Orthorhombic NiTaNbMo3 from first principles

NiTaNbMo3 was modelled from TiTaNbMo3 (Cmm2; itself made from TiMo by substitution) by replacing Ti by Ni.

Method
The geometry is from LDA (VASP, 450 eV cutoff) under symmetry constraints. Values from the machine-learned potential PET-OMat-S follow a separate relaxation.

Computing times, on virtual CPUs of a shared server
Method | k-points | One run
LDA (VASP) | 15×15×3 | 4.5 min on 1 CPU
PET-OMat-S | n/a | under 1 s on 1 CPU
One run is the wall time to compute the 6-atom cell from scratch, at fixed geometry with those k-points, plus any analysis of its bands, orbitals and charges, which differs between methods.

The density of states is a broadened average over interpolated bands, and can be 20% or more from the value at the Fermi level itself. The properties listed below are for a state with no moment on Ni.

Structure
data_NiTaNbMo3
_symmetry_space_group_name_H-M 'Cmm2'
_symmetry_Int_Tables_number 35
_cell_length_a 3.211
_cell_length_b 4.287
_cell_length_c 13.019
_cell_angle_alpha 90
_cell_angle_beta 90
_cell_angle_gamma 90
loop_
_atom_site_label
_atom_site_fract_x
_atom_site_fract_y
_atom_site_fract_z
Ni1 0 0.5 0.1667
Nb1 0 0.5 0.8435
Mo1 0 0 0.0202
Mo2 0 0 0.3136
Mo3 0 0 0.6662
Ta1 0 0.5 0.4899

Stability
At 0 K, PET-OMat-S finds no imaginary vibration at the zone centre.

Properties
Property | LDA | PET-OMat-S
Formation energy (eV/atom) | −0.018 | −0.007
Volume per atom (Å³) | 14.94 | 15.74
Bulk modulus (GPa) | n/a | 214
Density of states at E_F (states/eV per atom) | 0.74 | n/a

It has no band gap in LDA, and the states at the Fermi level are mainly Mo d and Ni d.